Relaxed structures: CdPbSeTe

Hydrostatic pressure was applied to CdPbSeTe. The atoms and the lattice relaxed at each pressure.

CdPbSeTe (P3m1), relaxed in LDA (GPAW):
{"group": "P3m1", "cell": {"a": 4.276, "c": 15.696}, "sites": [["Cd", "1b", "1/3", "2/3", 0.5985], ["Cd", "1c", "2/3", "1/3", 0.8466], ["Pb", "1b", "1/3", "2/3", 0.4162], ["Pb", "1c", "2/3", "1/3", 0.0677], ["Se", "1a", 0, 0, 0.8993], ["Se", "1c", "2/3", "1/3", 0.3306], ["Te", "1a", 0, 0, 0.1754], ["Te", "1c", "2/3", "1/3", 0.6656]]}

CdPbSeTe (P3m1), relaxed in vdW-DF3-opt1 (Quantum ESPRESSO):
{"group": "P3m1", "cell": {"a": 4.352, "c": 16.143}, "sites": [["Cd", "1b", "1/3", "2/3", 0.5983], ["Cd", "1c", "2/3", "1/3", 0.847], ["Pb", "1b", "1/3", "2/3", 0.4158], ["Pb", "1c", "2/3", "1/3", 0.0686], ["Se", "1a", 0, 0, 0.8984], ["Se", "1c", "2/3", "1/3", 0.3324], ["Te", "1a", 0, 0, 0.1739], ["Te", "1c", "2/3", "1/3", 0.6656]]}

CdPbSeTe (P3m1), relaxed in r2SCAN+rVV10 (our DFT code):
{"group": "P3m1", "cell": {"a": 4.356, "c": 16.327}, "sites": [["Cd", "1b", "1/3", "2/3", 0.6005], ["Cd", "1c", "2/3", "1/3", 0.846], ["Pb", "1b", "1/3", "2/3", 0.4193], ["Pb", "1c", "2/3", "1/3", 0.0679], ["Se", "1a", 0, 0, 0.8927], ["Se", "1c", "2/3", "1/3", 0.3385], ["Te", "1a", 0, 0, 0.1705], ["Te", "1c", "2/3", "1/3", 0.6646]]}

CdPbSeTe (P3m1), relaxed in HSE06+D3(BJ) (VASP):
{"group": "P3m1", "cell": {"a": 4.302, "c": 16.129}, "sites": [["Cd", "1b", "1/3", "2/3", 0.5974], ["Cd", "1c", "2/3", "1/3", 0.8432], ["Pb", "1b", "1/3", "2/3", 0.4165], ["Pb", "1c", "2/3", "1/3", 0.0722], ["Se", "1a", 0, 0, 0.8945], ["Se", "1c", "2/3", "1/3", 0.3345], ["Te", "1a", 0, 0, 0.178], ["Te", "1c", "2/3", "1/3", 0.6637]]}

CdPbSeTe (P3m1), at 1.5 GPa, relaxed in r2SCAN+D3(BJ) (our DFT code):
{"group": "P3m1", "cell": {"a": 4.298, "c": 16.068}, "sites": [["Cd", "1b", "1/3", "2/3", 0.598], ["Cd", "1c", "2/3", "1/3", 0.8452], ["Pb", "1b", "1/3", "2/3", 0.4177], ["Pb", "1c", "2/3", "1/3", 0.0682], ["Se", "1a", 0, 0, 0.8965], ["Se", "1c", "2/3", "1/3", 0.3349], ["Te", "1a", 0, 0, 0.174], ["Te", "1c", "2/3", "1/3", 0.6655]]}

CdPbSeTe (P3m1), at 1.5 GPa, relaxed in rVV10 (our DFT code):
{"group": "P3m1", "cell": {"a": 4.36, "c": 16.147}, "sites": [["Cd", "1b", "1/3", "2/3", 0.5973], ["Cd", "1c", "2/3", "1/3", 0.8467], ["Pb", "1b", "1/3", "2/3", 0.415], ["Pb", "1c", "2/3", "1/3", 0.0673], ["Se", "1a", 0, 0, 0.9023], ["Se", "1c", "2/3", "1/3", 0.3296], ["Te", "1a", 0, 0, 0.1751], ["Te", "1c", "2/3", "1/3", 0.6667]]}

CdPbSeTe (P3m1), at 1.5 GPa, relaxed in vdW-DF3-opt1 (Quantum ESPRESSO):
{"group": "P3m1", "cell": {"a": 4.281, "c": 15.89}, "sites": [["Cd", "1b", "1/3", "2/3", 0.5955], ["Cd", "1c", "2/3", "1/3", 0.847], ["Pb", "1b", "1/3", "2/3", 0.4143], ["Pb", "1c", "2/3", "1/3", 0.0673], ["Se", "1a", 0, 0, 0.9043], ["Se", "1c", "2/3", "1/3", 0.3281], ["Te", "1a", 0, 0, 0.1762], ["Te", "1c", "2/3", "1/3", 0.6673]]}

CdPbSeTe (P3m1), at 1.5 GPa, relaxed in r2SCAN+rVV10 (our DFT code):
{"group": "P3m1", "cell": {"a": 4.289, "c": 16.011}, "sites": [["Cd", "1b", "1/3", "2/3", 0.5976], ["Cd", "1c", "2/3", "1/3", 0.8462], ["Pb", "1b", "1/3", "2/3", 0.417], ["Pb", "1c", "2/3", "1/3", 0.067], ["Se", "1a", 0, 0, 0.899], ["Se", "1c", "2/3", "1/3", "1/3"], ["Te", "1a", 0, 0, 0.1734], ["Te", "1c", "2/3", "1/3", 0.6664]]}

CdPbSeTe (P3m1), at 1.5 GPa, relaxed in HSE06+D3(BJ) (VASP):
{"group": "P3m1", "cell": {"a": 4.22, "c": 15.762}, "sites": [["Cd", "1b", "1/3", "2/3", 0.5947], ["Cd", "1c", "2/3", "1/3", 0.8462], ["Pb", "1b", "1/3", "2/3", 0.4138], ["Pb", "1c", "2/3", "1/3", 0.0678], ["Se", "1a", 0, 0, 0.9048], ["Se", "1c", "2/3", "1/3", 0.3282], ["Te", "1a", 0, 0, 0.1772], ["Te", "1c", "2/3", "1/3", 0.6673]]}

CdPbSeTe (P3m1), at 1.5 GPa, relaxed in LDA (CP2K):
{"group": "P3m1", "cell": {"a": 4.219, "c": 15.678}, "sites": [["Cd", "1b", "1/3", "2/3", 0.5939], ["Cd", "1c", "2/3", "1/3", 0.8465], ["Pb", "1b", "1/3", "2/3", 0.4145], ["Pb", "1c", "2/3", "1/3", 0.0677], ["Se", "1a", 0, 0, 0.9055], ["Se", "1c", "2/3", "1/3", 0.3291], ["Te", "1a", 0, 0, 0.1759], ["Te", "1c", "2/3", "1/3", 0.667]]}

CdPbSeTe (P3m1), at 3 GPa, relaxed in r2SCAN+D3(BJ) (our DFT code):
{"group": "P3m1", "cell": {"a": 4.234, "c": 15.835}, "sites": [["Cd", "1b", "1/3", "2/3", 0.5957], ["Cd", "1c", "2/3", "1/3", 0.846], ["Pb", "1b", "1/3", "2/3", 0.416], ["Pb", "1c", "2/3", "1/3", 0.0664], ["Se", "1a", 0, 0, 0.9027], ["Se", "1c", "2/3", "1/3", 0.3306], ["Te", "1a", 0, 0, 0.1752], ["Te", "1c", "2/3", "1/3", 0.6675]]}

CdPbSeTe (P3m1), at 3 GPa, relaxed in rVV10 (our DFT code):
{"group": "P3m1", "cell": {"a": 4.294, "c": 15.986}, "sites": [["Cd", "1b", "1/3", "2/3", 0.5951], ["Cd", "1c", "2/3", "1/3", 0.8463], ["Pb", "1b", "1/3", "2/3", 0.4144], ["Pb", "1c", "2/3", "1/3", 0.0662], ["Se", "1a", 0, 0, 0.9064], ["Se", "1c", "2/3", "1/3", 0.3268], ["Te", "1a", 0, 0, 0.1767], ["Te", "1c", "2/3", "1/3", 0.6681]]}

CdPbSeTe (P3m1), at 3 GPa, relaxed in vdW-DF3-opt1 (Quantum ESPRESSO):
{"group": "P3m1", "cell": {"a": 4.217, "c": 15.754}, "sites": [["Cd", "1b", "1/3", "2/3", 0.5932], ["Cd", "1c", "2/3", "1/3", 0.8466], ["Pb", "1b", "1/3", "2/3", 0.4136], ["Pb", "1c", "2/3", "1/3", 0.0662], ["Se", "1a", 0, 0, 0.9086], ["Se", "1c", "2/3", "1/3", 0.3253], ["Te", "1a", 0, 0, 0.1779], ["Te", "1c", "2/3", "1/3", 0.6687]]}

CdPbSeTe (P3m1), at 3 GPa, relaxed in r2SCAN+rVV10 (our DFT code):
{"group": "P3m1", "cell": {"a": 4.229, "c": 15.837}, "sites": [["Cd", "1b", "1/3", "2/3", 0.5952], ["Cd", "1c", "2/3", "1/3", 0.846], ["Pb", "1b", "1/3", "2/3", 0.4158], ["Pb", "1c", "2/3", "1/3", 0.0662], ["Se", "1a", 0, 0, 0.9036], ["Se", "1c", "2/3", "1/3", 0.33], ["Te", "1a", 0, 0, 0.1754], ["Te", "1c", "2/3", "1/3", 0.6678]]}

CdPbSeTe (P3m1), at 3 GPa, relaxed in HSE06+D3(BJ) (VASP):
{"group": "P3m1", "cell": {"a": 4.16, "c": 15.631}, "sites": [["Cd", "1b", "1/3", "2/3", 0.5925], ["Cd", "1c", "2/3", "1/3", 0.846], ["Pb", "1b", "1/3", "2/3", 0.413], ["Pb", "1c", "2/3", "1/3", 0.0666], ["Se", "1a", 0, 0, 0.9091], ["Se", "1c", "2/3", "1/3", 0.3255], ["Te", "1a", 0, 0, 0.1786], ["Te", "1c", "2/3", "1/3", 0.6688]]}

CdPbSeTe (P3m1), at 3 GPa, relaxed in LDA (CP2K):
{"group": "P3m1", "cell": {"a": 4.164, "c": 15.549}, "sites": [["Cd", "1b", "1/3", "2/3", 0.5919], ["Cd", "1c", "2/3", "1/3", 0.8462], ["Pb", "1b", "1/3", "2/3", 0.4138], ["Pb", "1c", "2/3", "1/3", 0.0669], ["Se", "1a", 0, 0, 0.9092], ["Se", "1c", "2/3", "1/3", 0.3267], ["Te", "1a", 0, 0, 0.1773], ["Te", "1c", "2/3", "1/3", 0.6681]]}

CdPbSeTe (P3m1), at 4.5 GPa, relaxed in r2SCAN+D3(BJ) (our DFT code):
{"group": "P3m1", "cell": {"a": 4.178, "c": 15.713}, "sites": [["Cd", "1b", "1/3", "2/3", 0.5936], ["Cd", "1c", "2/3", "1/3", 0.8457], ["Pb", "1b", "1/3", "2/3", 0.4152], ["Pb", "1c", "2/3", "1/3", 0.0655], ["Se", "1a", 0, 0, 0.9065], ["Se", "1c", "2/3", "1/3", 0.328], ["Te", "1a", 0, 0, 0.1767], ["Te", "1c", "2/3", "1/3", 0.6688]]}

CdPbSeTe (P3m1), at 4.5 GPa, relaxed in rVV10 (our DFT code):
{"group": "P3m1", "cell": {"a": 4.233, "c": 15.888}, "sites": [["Cd", "1b", "1/3", "2/3", 0.5932], ["Cd", "1c", "2/3", "1/3", 0.8458], ["Pb", "1b", "1/3", "2/3", 0.414], ["Pb", "1c", "2/3", "1/3", 0.0652], ["Se", "1a", 0, 0, 0.9097], ["Se", "1c", "2/3", "1/3", 0.3248], ["Te", "1a", 0, 0, 0.1781], ["Te", "1c", "2/3", "1/3", 0.6693]]}

CdPbSeTe (P3m1), at 4.5 GPa, relaxed in LDA (GPAW):
{"group": "P3m1", "cell": {"a": 4.104, "c": 15.344}, "sites": [["Cd", "1b", "1/3", "2/3", 0.5924], ["Cd", "1c", "2/3", "1/3", 0.8454], ["Pb", "1b", "1/3", "2/3", 0.414], ["Pb", "1c", "2/3", "1/3", 0.0648], ["Se", "1a", 0, 0, 0.9111], ["Se", "1c", "2/3", "1/3", 0.3229], ["Te", "1a", 0, 0, 0.18], ["Te", "1c", "2/3", "1/3", 0.6693]]}

CdPbSeTe (P3m1), at 4.5 GPa, relaxed in vdW-DF3-opt1 (Quantum ESPRESSO):
{"group": "P3m1", "cell": {"a": 4.16, "c": 15.671}, "sites": [["Cd", "1b", "1/3", "2/3", 0.5914], ["Cd", "1c", "2/3", "1/3", 0.8461], ["Pb", "1b", "1/3", "2/3", 0.4132], ["Pb", "1c", "2/3", "1/3", 0.0653], ["Se", "1a", 0, 0, 0.9119], ["Se", "1c", "2/3", "1/3", 0.3232], ["Te", "1a", 0, 0, 0.1792], ["Te", "1c", "2/3", "1/3", 0.6698]]}

CdPbSeTe (P3m1), at 4.5 GPa, relaxed in r2SCAN+rVV10 (our DFT code):
{"group": "P3m1", "cell": {"a": 4.174, "c": 15.725}, "sites": [["Cd", "1b", "1/3", "2/3", 0.5932], ["Cd", "1c", "2/3", "1/3", 0.8456], ["Pb", "1b", "1/3", "2/3", 0.4151], ["Pb", "1c", "2/3", "1/3", 0.0654], ["Se", "1a", 0, 0, 0.9072], ["Se", "1c", "2/3", "1/3", 0.3275], ["Te", "1a", 0, 0, 0.177], ["Te", "1c", "2/3", "1/3", 0.6689]]}

CdPbSeTe (P3m1), at 4.5 GPa, relaxed in HSE06+D3(BJ) (VASP):
{"group": "P3m1", "cell": {"a": 4.106, "c": 15.556}, "sites": [["Cd", "1b", "1/3", "2/3", 0.5907], ["Cd", "1c", "2/3", "1/3", 0.8455], ["Pb", "1b", "1/3", "2/3", 0.4126], ["Pb", "1c", "2/3", "1/3", 0.0658], ["Se", "1a", 0, 0, 0.9121], ["Se", "1c", "2/3", "1/3", 0.3237], ["Te", "1a", 0, 0, 0.1798], ["Te", "1c", "2/3", "1/3", 0.6699]]}
